Orthorhombic V6ReMn from first principles

This crystal was derived from Nb6MoMn (I4/mmm) by rearranging the Mn and Mo atoms into a pattern of space group Cmmm, then replacing Nb by V, then replacing Mo by Re.

Method
Structure relaxed by r2SCAN in the program VASP. Relaxed separately: PBEsol (VASP) and the machine-learned potential PET-OMat-S.

Computing times, on virtual CPUs of a shared Intel Xeon server
Method | k-points | One run
r2SCAN (VASP) | 7×7×12 | not given
r2SCAN (GPAW) | 7×7×12 | 11 min on 8 CPUs
PBEsol (VASP) | 7×7×12 | not given
OFR2 (VASP) | 7×7×12 | not given
r2SCAN+rVV10 (VASP) | 7×7×12 | not given
PET-OMat-S | n/a | under 1 s on 1 CPU
One run is the wall time to compute the 8-atom cell from scratch, at fixed geometry with those k-points, plus any analysis of its bands, orbitals and charges, which differs between methods.

The properties listed below are for a state with no moment on Mn. The formation energy's elemental references include antiferromagnetic fcc Mn. The density of states is a broadened average over interpolated bands, and can be 20% or more from the value at the Fermi level itself.

Structure
The crystal is orthorhombic, Cmmm (No. 65), with a = 5.891 Å, b = 11.959 Å, c = 2.952 Å. Its sites are Mn 2b (0, 1/2, 0); Re 2a (0, 0, 0); V 4i (0, 0.2501, 0), 8q (0.257, 0.1226, 1/2).

Stability
At 0 K, PET-OMat-S finds no imaginary vibration in a supercell of 16 atoms.

Properties
Property | Method and value
Formation energy (eV/atom) | r2SCAN gives −0.184, PBEsol gives −0.213, PET-OMat-S gives −0.199
Volume per atom (Å³) | r2SCAN gives 13.00, PBEsol gives 12.71, PET-OMat-S gives 13.19
Bulk modulus (GPa) | PET-OMat-S gives 209
Density of states at E_F (states/eV per atom) | r2SCAN gives 0.80, PBEsol gives 0.79

It has no band gap in r2SCAN, and the states at the Fermi level are mainly V d.